Relaxed structures: RbNa2As

In RbNa2As, every Na atom was replaced by Li or Cs. Each began in the structure of RbNa2As, and the atoms and the lattice relaxed within its symmetry.

RbNa2As (Fm-3m), relaxed in r2SCAN (VASP):
{"group": "Fm-3m", "cell": {"a": 7.485}, "sites": [["As", "4b", 0, 0, 0.5], ["Na", "8c", 0.25, 0.25, 0.25], ["Rb", "4a", 0, 0, 0]]}

RbNa2As (Fm-3m), relaxed in revPBE0 (VASP):
{"group": "Fm-3m", "cell": {"a": 7.608}, "sites": [["As", "4b", 0, 0, 0.5], ["Na", "8c", 0.25, 0.25, 0.25], ["Rb", "4a", 0, 0, 0]]}

RbNa2As (Fm-3m), relaxed in HSE06 (VASP):
{"group": "Fm-3m", "cell": {"a": 7.523}, "sites": [["As", "4b", 0, 0, 0.5], ["Na", "8c", 0.25, 0.25, 0.25], ["Rb", "4a", 0, 0, 0]]}

RbNa2As (Fm-3m), relaxed in LDA (SIESTA):
{"group": "Fm-3m", "cell": {"a": 7.335}, "sites": [["As", "4b", 0, 0, 0.5], ["Na", "8c", 0.25, 0.25, 0.25], ["Rb", "4a", 0, 0, 0]]}

RbLi2As (Fm-3m), unstable to distortion according to a learned potential, relaxed in r2SCAN (VASP):
{"group": "Fm-3m", "cell": {"a": 7.021}, "sites": [["As", "4b", 0, 0, 0.5], ["Li", "8c", 0.25, 0.25, 0.25], ["Rb", "4a", 0, 0, 0]]}

RbLi2As (Fm-3m), unstable to distortion according to a learned potential, relaxed in revPBE0 (VASP):
{"group": "Fm-3m", "cell": {"a": 7.078}, "sites": [["As", "4b", 0, 0, 0.5], ["Li", "8c", 0.25, 0.25, 0.25], ["Rb", "4a", 0, 0, 0]]}

RbLi2As (Fm-3m), unstable to distortion according to a learned potential, relaxed in HSE06 (VASP):
{"group": "Fm-3m", "cell": {"a": 7.019}, "sites": [["As", "4b", 0, 0, 0.5], ["Li", "8c", 0.25, 0.25, 0.25], ["Rb", "4a", 0, 0, 0]]}

RbLi2As (Fm-3m), unstable to distortion according to a learned potential, relaxed in LDA (SIESTA):
{"group": "Fm-3m", "cell": {"a": 6.887}, "sites": [["As", "4b", 0, 0, 0.5], ["Li", "8c", 0.25, 0.25, 0.25], ["Rb", "4a", 0, 0, 0]]}

RbCs2As (Fm-3m), unstable to distortion according to a learned potential, relaxed in r2SCAN (VASP):
{"group": "Fm-3m", "cell": {"a": 8.773}, "sites": [["As", "4b", 0, 0, 0.5], ["Cs", "8c", 0.25, 0.25, 0.25], ["Rb", "4a", 0, 0, 0]]}

RbCs2As (Fm-3m), unstable to distortion according to a learned potential, relaxed in revPBE0 (VASP):
{"group": "Fm-3m", "cell": {"a": 8.967}, "sites": [["As", "4b", 0, 0, 0.5], ["Cs", "8c", 0.25, 0.25, 0.25], ["Rb", "4a", 0, 0, 0]]}

RbCs2As (Fm-3m), unstable to distortion according to a learned potential, relaxed in HSE06 (VASP):
{"group": "Fm-3m", "cell": {"a": 8.818}, "sites": [["As", "4b", 0, 0, 0.5], ["Cs", "8c", 0.25, 0.25, 0.25], ["Rb", "4a", 0, 0, 0]]}

RbCs2As (Fm-3m), unstable to distortion according to a learned potential, relaxed in LDA (SIESTA):
{"group": "Fm-3m", "cell": {"a": 8.425}, "sites": [["As", "4b", 0, 0, 0.5], ["Cs", "8c", 0.25, 0.25, 0.25], ["Rb", "4a", 0, 0, 0]]}
